Relaxed structures: TaWMoP3

In TaWMoP3, every W atom was replaced by V or Nb. Each began in the structure of TaWMoP3, and the atoms and the lattice relaxed within its symmetry.

TaWMoP3 (P-6), relaxed in LDA (GPAW):
{"group": "P-6", "cell": {"a": 5.589, "c": 3.188}, "sites": [["Mo", "1a", 0, 0, 0], ["P", "3k", 0.3329, 0.3262, 0.5], ["Ta", "1c", "1/3", "2/3", 0], ["W", "1e", "2/3", "1/3", 0]]}

TaNbMoP3 (P-6), relaxed in LDA (GPAW):
{"group": "P-6", "cell": {"a": 5.624, "c": 3.24}, "sites": [["Mo", "1a", 0, 0, 0], ["Nb", "1e", "2/3", "1/3", 0], ["P", "3k", 0.3282, 0.3279, 0.5], ["Ta", "1c", "1/3", "2/3", 0]]}
